Relaxed structures: Cs2CdPbO4

The Cd and Pb atoms of Cs2CdPbO4 were arranged in different patterns on the sites that they share. All patterns used one cell of 24 atoms with 6 of these sites, and the atoms and the lattice relaxed.

Cs2CdPbO4 (P-1), relaxed in PBEsol (GPAW):
{"group": "P-1", "cell": {"a": 7.009, "b": 7.786, "c": 9.244, "alpha": 69.59, "beta": 78.93, "gamma": 63.37}, "sites": [["Cd", "1f", 0.5, 0, 0.5], ["Cd", "2i", 0.3375, 0.9977, 0.1675], ["Cs", "1g", 0, 0.5, 0.5], ["Cs", "1h", 0.5, 0.5, 0.5], ["Cs", "2i", 0.1786, 0.4785, 0.843], ["Cs", "2i", 0.3372, 0.4802, 0.1759], ["O", "2i", 0.0203, 0.1721, 0.0116], ["O", "2i", 0.118, 0.8307, 0.3184], ["O", "2i", 0.1837, 0.166, 0.3577], ["O", "2i", 0.2838, 0.823, 0.6562], ["O", "2i", 0.352, 0.1698, 0.6891], ["O", "2i", 0.4479, 0.8272, 0.9784], ["Pb", "1b", 0, 0, 0.5], ["Pb", "2i", 0.1682, 0.9979, 0.8341]]}

Cs2CdPbO4 (P1), relaxed in PBEsol (GPAW):
24
Lattice="6.0762 -3.4872 -0.0133 -4.0607 -0.0234 -6.6617 6.0436 7.0179 0.0086" pbc="T T T"
Cs -1.103 1.759 -6.581
Cs 1.932 -0.019 -6.54
Cs 4.935 5.246 -6.37
O 5.973 -0.002 -4.452
O 6.008 3.368 -4.528
O 2.782 5.212 -4.519
O 3.027 -1.631 -4.35
O -0.006 0.157 -4.396
O 2.909 1.683 -4.385
Pb 7.003 1.793 -3.388
Pb 3.945 -0.004 -3.264
Pb 0.932 1.743 -3.28
Cd 10.002 3.493 -3.254
Cd 3.98 3.558 -3.331
Cd 6.956 5.231 -3.248
O 5.019 1.627 -2.227
O 7.913 3.373 -2.161
O 1.794 3.472 -2.223
O 4.958 5.256 -2.157
O 5.047 -1.611 -2.134
O 2.031 0.133 -2.083
Cs 9.015 1.757 -0.112
Cs 5.963 3.503 -0.107
Cs 12.045 3.539 -0.056
